Relaxed structures: VNbWRu3

Biaxial strain was applied to VNbWRu3 in the (001) plane. Positive strain is tensile. The atoms and the rest of the lattice relaxed, so that the only stress is the imposed one.

VNbWRu3 (P4mm), -1.6% biaxial strain in the (001) plane, relaxed in r2SCAN (VASP):
{"group": "P4mm", "cell": {"a": 2.87, "c": 10.584}, "sites": [["Nb", "1a", 0, 0, 0.3247], ["Ru", "1b", 0.5, 0.5, 0.1361], ["Ru", "1b", 0.5, 0.5, 0.5108], ["Ru", "1b", 0.5, 0.5, 0.8535], ["V", "1a", 0, 0, 0.9988], ["W", "1a", 0, 0, 0.6761]]}

VNbWRu3 (P4mm), -1.6% biaxial strain in the (001) plane, relaxed in PBEsol (VASP):
{"group": "P4mm", "cell": {"a": 2.845, "c": 10.59}, "sites": [["Nb", "1a", 0, 0, 0.3239], ["Ru", "1b", 0.5, 0.5, 0.1379], ["Ru", "1b", 0.5, 0.5, 0.5088], ["Ru", "1b", 0.5, 0.5, 0.8533], ["V", "1a", 0, 0, 0.9993], ["W", "1a", 0, 0, 0.6767]]}

VNbWRu3 (P4mm), -0.8% biaxial strain in the (001) plane, relaxed in r2SCAN (VASP):
{"group": "P4mm", "cell": {"a": 2.894, "c": 10.475}, "sites": [["Nb", "1a", 0, 0, 0.3252], ["Ru", "1b", 0.5, 0.5, 0.1354], ["Ru", "1b", 0.5, 0.5, 0.5126], ["Ru", "1b", 0.5, 0.5, 0.8526], ["V", "1a", 0, 0, 0.9986], ["W", "1a", 0, 0, 0.6755]]}

VNbWRu3 (P4mm), -0.8% biaxial strain in the (001) plane, relaxed in PBEsol (VASP):
{"group": "P4mm", "cell": {"a": 2.868, "c": 10.462}, "sites": [["Nb", "1a", 0, 0, 0.3245], ["Ru", "1b", 0.5, 0.5, 0.1372], ["Ru", "1b", 0.5, 0.5, 0.5101], ["Ru", "1b", 0.5, 0.5, 0.8529], ["V", "1a", 0, 0, 0.9992], ["W", "1a", 0, 0, 0.676]]}

VNbWRu3 (P4mm), +0.8% biaxial strain in the (001) plane, relaxed in r2SCAN (VASP):
{"group": "P4mm", "cell": {"a": 2.941, "c": 10.294}, "sites": [["Nb", "1a", 0, 0, 0.3252], ["Ru", "1b", 0.5, 0.5, 0.1339], ["Ru", "1b", 0.5, 0.5, 0.517], ["Ru", "1b", 0.5, 0.5, 0.8507], ["V", "1a", 0, 0, 0.9985], ["W", "1a", 0, 0, 0.6748]]}

VNbWRu3 (P4mm), +0.8% biaxial strain in the (001) plane, relaxed in PBEsol (VASP):
{"group": "P4mm", "cell": {"a": 2.914, "c": 10.26}, "sites": [["Nb", "1a", 0, 0, 0.3247], ["Ru", "1b", 0.5, 0.5, 0.1362], ["Ru", "1b", 0.5, 0.5, 0.5127], ["Ru", "1b", 0.5, 0.5, 0.8518], ["V", "1a", 0, 0, 0.9992], ["W", "1a", 0, 0, 0.6755]]}

VNbWRu3 (P4mm), +1.6% biaxial strain in the (001) plane, relaxed in r2SCAN (VASP) (doubtful):
{"group": "P4mm", "cell": {"a": 2.964, "c": 10.215}, "sites": [["Nb", "1a", 0, 0, 0.3252], ["Ru", "1b", 0.5, 0.5, 0.1331], ["Ru", "1b", 0.5, 0.5, 0.519], ["Ru", "1b", 0.5, 0.5, 0.8496], ["V", "1a", 0, 0, 0.9986], ["W", "1a", 0, 0, 0.6745]]}

VNbWRu3 (P4mm), +1.6% biaxial strain in the (001) plane, relaxed in PBEsol (VASP):
{"group": "P4mm", "cell": {"a": 2.937, "c": 10.173}, "sites": [["Nb", "1a", 0, 0, 0.3247], ["Ru", "1b", 0.5, 0.5, 0.1355], ["Ru", "1b", 0.5, 0.5, 0.5143], ["Ru", "1b", 0.5, 0.5, 0.851], ["V", "1a", 0, 0, 0.9992], ["W", "1a", 0, 0, 0.6753]]}

VNbWRu3 (P4mm), +1.6% biaxial strain in the (001) plane, other dimensions held, relaxed in r2SCAN (VASP):
{"group": "P4mm", "cell": {"a": 2.964, "c": 10.379}, "sites": [["Nb", "1a", 0, 0, 0.325], ["Ru", "1b", 0.5, 0.5, 0.1322], ["Ru", "1b", 0.5, 0.5, 0.5205], ["Ru", "1b", 0.5, 0.5, 0.8499], ["V", "1a", 0, 0, 0.9981], ["W", "1a", 0, 0, 0.6742]]}

VNbWRu3 (P4mm), +1.6% biaxial strain in the (001) plane, other dimensions held, relaxed in PBEsol (VASP):
{"group": "P4mm", "cell": {"a": 2.937, "c": 10.354}, "sites": [["Nb", "1a", 0, 0, 0.3247], ["Ru", "1b", 0.5, 0.5, 0.1347], ["Ru", "1b", 0.5, 0.5, 0.5154], ["Ru", "1b", 0.5, 0.5, 0.8511], ["V", "1a", 0, 0, 0.9988], ["W", "1a", 0, 0, 0.6752]]}
